Relaxed structures: In5Ge

In In5Ge, a fraction x of the Ge atoms was replaced by Si. Every composition used one cell of 12 atoms with 2 of these sites, and the atoms and the lattice relaxed.

In5Ge (P2/m), relaxed in r2SCAN (our DFT code) (doubtful: the cells may differ in a second way, such as a distortion that only some of them made, so their differences needn't come from the stated change):
{"group": "P2/m", "cell": {"a": 5.403, "b": 3.392, "c": 8.634, "beta": 106.85}, "sites": [["Ge", "1e", 0.5, 0.5, 0], ["In", "1a", 0, 0, 0], ["In", "2m", 0.3438, 0, 0.7079], ["In", "2n", 0.1891, 0.5, 0.3628]]}

In5Ge (P2/m), relaxed in PBEsol (our DFT code) (doubtful: the cells may differ in a second way, such as a distortion that only some of them made, so their differences needn't come from the stated change):
{"group": "P2/m", "cell": {"a": 5.351, "b": 3.373, "c": 8.489, "beta": 106.49}, "sites": [["Ge", "1e", 0.5, 0.5, 0], ["In", "1a", 0, 0, 0], ["In", "2m", 0.34, 0, 0.7022], ["In", "2n", 0.187, 0.5, 0.3565]]}

In5Ge (P2/m), relaxed in SG4 (VASP):
{"group": "P2/m", "cell": {"a": 5.336, "b": 3.362, "c": 8.445, "beta": 106.37}, "sites": [["Ge", "1e", 0.5, 0.5, 0], ["In", "1a", 0, 0, 0], ["In", "2m", 0.3398, 0, 0.7018], ["In", "2n", 0.1869, 0.5, 0.3563]]}

In5Ge (P2/m), relaxed in r2SCAN+D3(BJ) (our DFT code) (doubtful: the cells may differ in a second way, such as a distortion that only some of them made, so their differences needn't come from the stated change):
{"group": "P2/m", "cell": {"a": 5.367, "b": 3.363, "c": 8.551, "beta": 106.69}, "sites": [["Ge", "1e", 0.5, 0.5, 0], ["In", "1a", 0, 0, 0], ["In", "2m", 0.3416, 0, 0.7057], ["In", "2n", 0.1894, 0.5, 0.3607]]}

In5Ge (P2/m), relaxed in HSE06 (our DFT code) (doubtful: the cells may differ in a second way, such as a distortion that only some of them made, so their differences needn't come from the stated change):
{"group": "P2/m", "cell": {"a": 5.426, "b": 3.417, "c": 8.626, "beta": 106.85}, "sites": [["Ge", "1e", 0.5, 0.5, 0], ["In", "1a", 0, 0, 0], ["In", "2m", 0.3441, 0, 0.7068], ["In", "2n", 0.1871, 0.5, 0.3605]]}

In5Ge (P2/m), relaxed in LDA (SIESTA):
{"group": "P2/m", "cell": {"a": 5.325, "b": 3.354, "c": 8.441, "beta": 106.56}, "sites": [["Ge", "1e", 0.5, 0.5, 0], ["In", "1a", 0, 0, 0], ["In", "2m", 0.3409, 0, 0.7002], ["In", "2n", 0.1843, 0.5, 0.3549]]}

In5Si (P2/m), relaxed in r2SCAN (our DFT code):
{"group": "P2/m", "cell": {"a": 5.154, "b": 3.556, "c": 8.528, "beta": 107.56}, "sites": [["In", "1a", 0, 0, 0], ["In", "2m", 0.3617, 0, 0.7242], ["In", "2n", 0.1881, 0.5, 0.3755], ["Si", "1e", 0.5, 0.5, 0]]}

In5Si (P2/m), relaxed in PBEsol (our DFT code):
{"group": "P2/m", "cell": {"a": 5.127, "b": 3.515, "c": 8.395, "beta": 107.71}, "sites": [["In", "1a", 0, 0, 0], ["In", "2m", 0.3602, 0, 0.7188], ["In", "2n", 0.1835, 0.5, 0.3683], ["Si", "1e", 0.5, 0.5, 0]]}

In5Si (P2/m), relaxed in HSE06 (our DFT code):
{"group": "P2/m", "cell": {"a": 5.194, "b": 3.558, "c": 8.515, "beta": 107.69}, "sites": [["In", "1a", 0, 0, 0], ["In", "2m", 0.3618, 0, 0.7226], ["In", "2n", 0.1851, 0.5, 0.3712], ["Si", "1e", 0.5, 0.5, 0]]}
